Relaxed structures: SrF2

Films of SrF2 with (111) faces were cut to different thicknesses. Each has the bulk's composition, and bare surfaces. The in-plane lattice was held at the bulk's, and all atoms relaxed.

The (111) surface of SrF2 (Fm-3m), 6.6 Å film, relaxed in PBEsol (VASP):
6
Lattice="4.0781 0 0 -2.039 3.5317 0 0 0 17.9863" pbc="T T F"
F 0 0 6.53
Sr 0 2.354 7.338
F 2.039 1.177 8.194
F 0 2.354 9.793
Sr 2.039 1.177 10.648
F 0 0 11.457

The (111) surface of SrF2 (Fm-3m), 10.0 Å film, relaxed in PBEsol (VASP):
9
Lattice="4.0781 0 0 -2.039 3.5317 0 0 0 21.3105" pbc="T T F"
F 0 0 6.519
Sr 0 2.354 7.329
F 2.039 1.177 8.173
F 0 2.354 9.808
Sr 2.039 1.177 10.655
F 0 0 11.503
F 2.039 1.177 13.138
Sr 0 0 13.981
F 0 2.354 14.791

The (111) surface of SrF2 (Fm-3m), 13.3 Å film, relaxed in PBEsol (VASP):
12
Lattice="4.0781 0 0 -2.039 3.5317 0 0 0 24.6348" pbc="T T F"
F 0 0 6.513
Sr 0 2.354 7.322
F 2.039 1.177 8.167
F 0 2.354 9.799
Sr 2.039 1.177 10.646
F 0 0 11.482
F 2.039 1.177 13.153
Sr 0 0 13.989
F 0 2.354 14.836
F 0 0 16.468
Sr 0 2.354 17.312
F 2.039 1.177 18.122

The (111) surface of SrF2 (Fm-3m), 16.6 Å film, relaxed in PBEsol (VASP):
15
Lattice="4.0781 0 0 -2.039 3.5317 0 0 0 27.959" pbc="T T F"
F 0 0 6.506
Sr 0 2.354 7.316
F 2.039 1.177 8.16
F 0 2.354 9.792
Sr 2.039 1.177 10.639
F 0 0 11.476
F 2.039 1.177 13.144
Sr 0 0 13.979
F 0 2.354 14.815
F 0 0 16.483
Sr 0 2.354 17.32
F 2.039 1.177 18.167
F 0 2.354 19.799
Sr 2.039 1.177 20.643
F 0 0 21.453
